Relaxed structures: Hf4GaN2

One point defect at a time was put into Hf4GaN2: Ga vacancy; N-on-Ga antisite; Hf vacancy (3-fold site). The perfect cell has 28 atoms. Its lattice was held, and the atoms relaxed.

Hf4GaN2 (P21/m), relaxed in r2SCAN:
{"group": "P2_1/m", "cell": {"a": 3.338, "b": 11.358, "c": 5.766, "beta": 106.82}, "sites": [["Ga", "2e", 0.1078, 0.25, 0.216], ["Hf", "2a", 0, 0, 0], ["Hf", "2e", 0.4207, 0.25, 0.8418], ["Hf", "4f", 0.2627, 0.6071, 0.525], ["N", "4f", 0.3666, 0.0616, 0.7334]]}

Hf4GaN2 (started in P21/m), relaxed in PBEsol (doubtful: it relaxed to a cell whose proportions differ from the given one's by over 8%):
{"group": "Cmcm", "cell": {"a": 3.31, "b": 10.964, "c": 11.333}, "sites": [["Ga", "4c", 0, 0.1087, 0.75], ["Hf", "4a", 0, 0, 0], ["Hf", "4c", 0, 0.4203, 0.75], ["Hf", "8f", 0, 0.2619, 0.1066], ["N", "8f", 0, 0.3666, 0.5614]]}

A neutral Ga vacancy in Hf4GaN2 (P21/m), 28-atom cell, relaxed in r2SCAN:
27
Lattice="-1.6688 5.5197 0 6.6751 0 0 -3.3375 0 -11.358" pbc="T T T"
Hf -1.674 5.517 -11.344
N -0.008 4.01 -10.636
N -3.335 4.085 -10.645
Hf -1.735 2.635 -10.071
Hf 1.747 2.596 -10.086
Ga 0.013 1.225 -8.518
Hf 0.101 4.735 -8.518
Hf -3.482 4.83 -8.518
Hf -1.735 2.635 -6.966
Hf 1.747 2.596 -6.951
N -0.008 4.01 -6.401
N 3.34 4.085 -6.392
Hf -1.674 5.517 -5.693
Hf 1.671 5.482 -5.624
N -1.658 1.469 -5
N 1.66 1.457 -4.998
Hf 0.002 2.876 -4.511
Hf 3.341 2.873 -4.49
Hf 1.67 0.867 -2.841
Hf 5.008 0.867 -2.838
Ga -1.667 4.295 -2.838
Ga 1.67 4.295 -2.841
Hf 0.003 2.873 -1.189
Hf 3.339 2.876 -1.168
N 1.68 1.469 -0.679
N 4.998 1.457 -0.681
Hf -1.666 5.482 -0.055

A neutral Ga vacancy in Hf4GaN2 (P21/m), 28-atom cell, relaxed in PBEsol (doubtful: it relaxed to a cell whose proportions differ from the given one's by over 8%):
27
Lattice="-1.6549 5.4818 0 6.6195 0 0 -3.3097 0 -11.3329" pbc="T T T"
Hf -1.658 5.479 -11.318
N -0.004 3.985 -10.61
N -3.309 4.055 -10.617
Hf 1.727 2.586 -10.066
Hf -1.715 2.625 -10.05
Ga 0.013 1.222 -8.5
Hf 0.102 4.703 -8.5
Hf -3.453 4.8 -8.5
Hf -1.715 2.625 -6.949
Hf 1.727 2.586 -6.933
N -0.004 3.985 -6.39
N 3.31 4.055 -6.382
Hf -1.658 5.479 -5.681
Hf 1.656 5.444 -5.608
N 1.65 1.446 -4.99
N -1.648 1.456 -4.994
Hf 0 2.847 -4.506
Hf 3.313 2.848 -4.485
Hf 1.656 0.866 -2.835
Hf 4.966 0.866 -2.831
Ga -1.654 4.258 -2.83
Ga 1.656 4.258 -2.836
Hf 0.004 2.848 -1.181
Hf 3.31 2.847 -1.161
N 4.96 1.446 -0.676
N 1.662 1.456 -0.672
Hf -1.654 5.444 -0.058

A neutral N-on-Ga antisite in Hf4GaN2 (P21/m), 28-atom cell, relaxed in r2SCAN:
28
Lattice="-1.6688 5.5197 0 6.6751 0 0 -3.3375 0 -11.358" pbc="T T T"
Hf -1.68 5.479 -11.314
N -3.344 4.087 -10.729
N -0.004 3.943 -10.644
Hf -1.792 2.539 -10.036
Hf 1.81 2.491 -10.046
Ga 0.031 1.164 -8.518
N 3.348 2.611 -8.518
Hf 0.078 4.625 -8.518
Hf -3.496 4.796 -8.518
Hf -1.792 2.539 -7.001
Hf 1.81 2.491 -6.991
N -0.004 3.943 -6.393
N 3.331 4.087 -6.308
Hf -1.68 5.479 -5.723
Hf 1.677 5.424 -5.631
N -1.652 1.428 -4.986
N 1.654 1.412 -4.995
Hf 0.002 2.839 -4.534
Hf 3.344 2.833 -4.489
Hf 1.671 0.833 -2.843
Hf 5.009 0.833 -2.836
Ga -1.666 4.251 -2.833
Ga 1.672 4.251 -2.846
Hf 0.006 2.833 -1.19
Hf 3.339 2.839 -1.145
N 1.686 1.428 -0.693
N 4.992 1.412 -0.684
Hf 5.014 5.424 -0.048

A neutral N-on-Ga antisite in Hf4GaN2 (P21/m), 28-atom cell, relaxed in PBEsol (doubtful: it relaxed to a cell whose proportions differ from the given one's by over 8%):
28
Lattice="-1.6549 5.4818 0 6.6195 0 0 -3.3097 0 -11.3329" pbc="T T T"
Hf -1.664 5.442 -11.292
N -3.318 4.051 -10.694
N 0 3.917 -10.611
Hf -1.769 2.532 -10.018
Hf 1.785 2.484 -10.028
Ga 0.03 1.159 -8.5
N 3.319 2.57 -8.5
Hf 0.077 4.603 -8.5
Hf -3.46 4.76 -8.5
Hf -1.769 2.532 -6.982
Hf 1.785 2.484 -6.971
N 0 3.917 -6.389
N 3.301 4.051 -6.306
Hf -1.664 5.442 -5.707
Hf 1.66 5.39 -5.609
N -1.644 1.416 -4.985
N 1.646 1.404 -4.99
Hf 0.001 2.812 -4.526
Hf 3.316 2.812 -4.484
Hf 1.657 0.833 -2.836
Hf 4.967 0.833 -2.83
Ga -1.652 4.216 -2.826
Ga 1.658 4.216 -2.841
Hf 0.006 2.812 -1.182
Hf 3.311 2.812 -1.14
N 1.665 1.416 -0.682
N 4.956 1.404 -0.677
Hf 4.97 5.39 -0.058

A neutral Hf vacancy (3-fold site) in Hf4GaN2 (P21/m), 28-atom cell, relaxed in r2SCAN:
27
Lattice="-1.6688 5.5197 0 6.6751 0 0 -3.3375 0 -11.358" pbc="T T T"
N -3.34 4.051 -10.681
N -0.004 4.052 -10.66
Hf -1.685 2.617 -10.13
Hf 1.683 2.643 -10.134
Hf -3.331 4.689 -8.55
Ga 3.313 1.222 -8.465
Hf 0.001 4.62 -8.486
Ga 0.028 1.256 -8.432
Hf -1.745 2.637 -6.773
Hf 1.76 2.663 -6.746
N 3.336 4.121 -6.413
N 0.015 4.034 -6.32
Hf 3.358 0.08 -5.668
Hf -1.679 5.475 -5.724
N -1.568 1.408 -5
N 1.581 1.374 -4.987
Hf 0.015 2.836 -4.438
Ga -1.87 4.225 -2.995
Ga 1.858 4.238 -2.983
Hf 1.673 0.792 -2.872
Hf 4.971 0.965 -2.869
Hf 0.007 2.958 -1.29
Hf 3.317 2.882 -1.169
N 1.642 1.484 -0.698
N 5.022 1.502 -0.679
Hf -0.002 0.034 -0.02
Hf 3.338 0.007 -0.004

A neutral Hf vacancy (3-fold site) in Hf4GaN2 (P21/m), 28-atom cell, relaxed in PBEsol (doubtful: it relaxed to a cell whose proportions differ from the given one's by over 8%):
27
Lattice="-1.6549 5.4818 0 6.6195 0 0 -3.3097 0 -11.3329" pbc="T T T"
N -3.311 4.03 -10.66
N -0.005 4.027 -10.634
Hf -1.672 2.609 -10.113
Hf 1.67 2.636 -10.117
Hf 0.001 4.586 -8.465
Hf -3.302 4.656 -8.529
Ga 3.285 1.224 -8.445
Ga 0.029 1.257 -8.413
Hf -1.726 2.625 -6.754
Hf 1.742 2.65 -6.725
N 3.31 4.092 -6.391
N 0.013 4.009 -6.304
Hf 3.329 0.071 -5.653
Hf -1.664 5.438 -5.711
N -1.569 1.405 -4.984
N 1.582 1.372 -4.967
Hf 0.015 2.811 -4.432
Ga -1.865 4.18 -3.002
Ga 1.856 4.191 -2.992
Hf 1.657 0.775 -2.869
Hf 4.929 0.958 -2.865
Hf 0.007 2.929 -1.283
Hf 3.289 2.857 -1.16
N 1.628 1.472 -0.701
N 4.979 1.492 -0.682
Hf -0.004 0.033 -0.019
Hf 3.311 0.009 0
